Relaxed structures: TiMo5

Films of TiMo5 with (100) faces were cut to different thicknesses. Each has the bulk's composition, and bare surfaces. Indices refer to the conventional cell of the ordered crystal (P2/m). On the cubic axes of the simpler crystal in which Ti and Mo aren't told apart, (100) is of the type {111}. The in-plane lattice was held at the bulk's, and all atoms relaxed.

TiMo5 (P2/m), relaxed in PBE (Quantum ESPRESSO):
{"group": "P2/m", "cell": {"a": 2.762, "b": 4.452, "c": 7.688, "beta": 90.39}, "sites": [["Mo", "1g", 0.5, 0, 0.5], ["Mo", "2m", 0.1578, 0, 0.1671], ["Mo", "2n", 0.1611, 0.5, 0.6656], ["Ti", "1e", 0.5, 0.5, 0]]}

The (100) surface of TiMo5 (P2/m), 5.5 Å film, relaxed in PBE (Quantum ESPRESSO):
12
Lattice="4.4519 0 0 0 7.6872 0 0 0 17.6517" pbc="T T F"
Mo 2.226 2.663 6.809
Mo 0 6.322 6.804
Ti 2.226 0.021 7.462
Mo 0 3.859 7.562
Mo 0 1.251 8.342
Mo 2.226 5.178 8.371
Mo 2.226 2.547 9.281
Mo 0 6.474 9.309
Mo 0 3.866 10.09
Ti 2.226 0.017 10.19
Mo 0 1.403 10.848
Mo 2.226 5.062 10.843

The (100) surface of TiMo5 (P2/m), 8.3 Å film, relaxed in PBE (Quantum ESPRESSO):
18
Lattice="4.4519 0 0 0 7.6872 0 0 0 20.4136" pbc="T T F"
Mo 2.226 2.654 6.774
Mo 0 6.36 6.786
Ti 2.226 0.024 7.456
Mo 0 3.865 7.532
Mo 0 1.277 8.323
Mo 2.226 5.179 8.351
Mo 2.226 2.598 9.232
Mo 0 6.428 9.271
Ti 2.226 0.028 10.207
Mo 0 3.871 10.207
Mo 0 1.315 11.143
Mo 2.226 5.145 11.181
Mo 2.226 2.564 12.063
Mo 0 6.466 12.09
Mo 0 3.878 12.882
Ti 2.226 0.032 12.957
Mo 0 1.383 13.627
Mo 2.226 5.089 13.64

The (100) surface of TiMo5 (P2/m), 11.0 Å film, relaxed in PBE (Quantum ESPRESSO):
24
Lattice="4.4519 0 0 0 7.6872 0 0 0 23.1755" pbc="T T F"
Mo 2.226 2.673 6.779
Mo 0 6.339 6.784
Ti 2.226 0.039 7.455
Mo 0 3.858 7.542
Mo 2.226 5.182 8.349
Mo 0 1.276 8.355
Mo 2.226 2.601 9.248
Mo 0 6.432 9.273
Ti 2.226 0.034 10.197
Mo 0 3.879 10.181
Mo 0 1.326 11.141
Mo 2.226 5.145 11.162
Mo 2.226 2.617 12.013
Mo 0 6.435 12.035
Ti 2.226 0.04 12.978
Mo 0 3.883 12.995
Mo 0 1.329 13.903
Mo 2.226 5.16 13.927
Mo 2.226 2.58 14.826
Mo 0 6.485 14.821
Mo 0 3.904 15.634
Ti 2.226 0.035 15.72
Mo 0 1.422 16.392
Mo 2.226 5.088 16.396
